Relaxed structures: NbSi2

Films of NbSi2 with (0001) faces were cut to different thicknesses. Each has the bulk's composition, and bare surfaces. The in-plane lattice was held at the bulk's, and all atoms relaxed.

The (0001) surface of NbSi2 (P6222), 4.4 Å film, relaxed in PBEsol (GPAW):
6
Lattice="4.7714 0 0 -2.3857 4.1321 0 0 0 15.189" pbc="T T F"
Si 3.579 0.569 6.431
Si -1.193 3.563 6.431
Nb 1.193 2.066 6.702
Nb -1.193 2.066 8.487
Si 1.193 0.569 8.758
Si 1.193 3.563 8.758
